Computed properties of Os2CdZn4Ga (R-3m)

The starting structure is that of Fe2CoGa (Fm-3m), with Fe replaced by Zn and Co replaced by Os and half of the Ga replaced by Cd in one ordered arrangement.

Method
Structure relaxed by PBE in the program VASP. Relaxed separately: the machine-learned potential PET-OMAD-S.

Computing times, on virtual CPUs of a shared server
Method | k-points | One run
PBE (VASP) | 10×10×10 | 2.5 min on 2 CPUs
PET-OMAD-S | n/a | under 1 s on 1 CPU
One run is the wall time to compute the 8-atom cell from scratch, at fixed geometry with those k-points, plus any analysis of its bands, orbitals and charges, which differs between methods.

A machine-learned potential finds that this structure, once disturbed, distorts and gains at least 183 meV per atom. The density of states is a broadened average over interpolated bands, and can be 20% or more from the value at the Fermi level itself.

Structure
The crystal is trigonal (R-3m). Its primitive cell in POSCAR format:
Os2CdZn4Ga
1.0
-4.3919 0 0
2.196 -3.8035 0
2.196 1.2678 7.2084
Zn Ga Cd Os
4 1 1 2
Direct
0.7489 0.3744 0.1233
0.2511 0.6256 0.8767
0.7526 0.8763 0.6289
0.2474 0.1237 0.3711
0 0 0
0 0.5 0.5
0.5061 0.2531 0.7592
0.4939 0.7469 0.2408

Properties
Property | Method and value
Formation energy (eV/atom) | PBE gives 0.324, PET-OMAD-S gives 0.320
Volume per atom (Å³) | PBE gives 15.05, PET-OMAD-S gives 14.29
Density of states at E_F (states/eV per atom) | PBE gives 0.39

It has no band gap in PBE, and the states at the Fermi level are mainly Os d.

Stability
At 0 K, PET-OMAD-S finds it unstable against strain. In PBE it is unstable against its elements.